InCdCrBr6 (P312)

This crystal was derived from TlCdCrCl6 (P312) by replacing Cl by Br, then replacing Tl by In.

How was it computed?
Structure relaxed by PBEsol in the program VASP. Also run on that structure: the hybrid HSE06 (VASP). Relaxed separately: the machine-learned potential SevenNet-l3i5.

Computing times, on virtual CPUs of a shared Intel Xeon server
Method | k-points | One run
PBEsol (VASP) | 4×4×4 | not given
r2SCAN (GPAW) | 4×4×4 | 5.4 min on 8 CPUs
mTASK (VASP) | 4×4×4 | not given
HSE06 (VASP) | 2×2×2 | not given
SevenNet-l3i5 | n/a | under 1 s on 1 CPU
PBEsol+DMFT (w2dynamics) | 6×6×6 | not given
One run is the wall time to compute the 9-atom cell from scratch, at fixed geometry with those k-points, plus any analysis of its bands, orbitals and charges, which differs between methods. DMFT's k-points and times are for primitive cells, which can have fewer atoms, and one run covers its bands and all the iterations of its loop.

The formation energy's elemental references include the Br2 molecule. The spins were started parallel, and another order may lie lower.

Where are the atoms?
The crystal is trigonal (P312). Its primitive cell in POSCAR format:
InCdCrBr6
1.0
6.8247 0 0
-3.4123 5.9104 0
0 0 6.8685
Br Cr Cd In
6 1 1 1
Direct
0.3806 0.0293 0.2854
0.9707 0.3512 0.2854
0.6488 0.6194 0.2854
0.9707 0.6194 0.7146
0.6488 0.0293 0.7146
0.3806 0.3512 0.7146
0.6667 0.3333 0.5
0.3333 0.6667 0.5
0 0 0

What does the calculation predict?
Band gap (eV): PBEsol gives 0.83, HSE06 gives 1.52
Formation energy (eV/atom): PBEsol gives −0.873, SevenNet-l3i5 gives −0.903
Spin moment per atom (μB): PBEsol gives 0.33, HSE06 gives 0.33
Volume per atom (Å³): PBEsol gives 30.78, SevenNet-l3i5 gives 32.99

In PBEsol the valence edge is mainly Br p and In s; the conduction edge is mainly Cr d. The hybrid CAM-B3LYP in the program VASP has no result, as it failed a test of convergence. Dynamical mean-field theory (PBEsol+DMFT in w2dynamics; U = 5.7 eV and J = 0.7 eV on Cr d; a static U of 3 eV on Br p) describes the paramagnet at 600 K. Such results depend on U and J, and a gap is typically 0.6 eV off. The paramagnet is an insulator, whose states are 7% Cr d just below the gap and 57% just above. It has a gap of about 1.0 eV and unscreened d moments of up to 3.2 μB.

What is known of its stability?
At 0 K, SevenNet-l3i5 finds no imaginary vibration in a supercell of 72 atoms.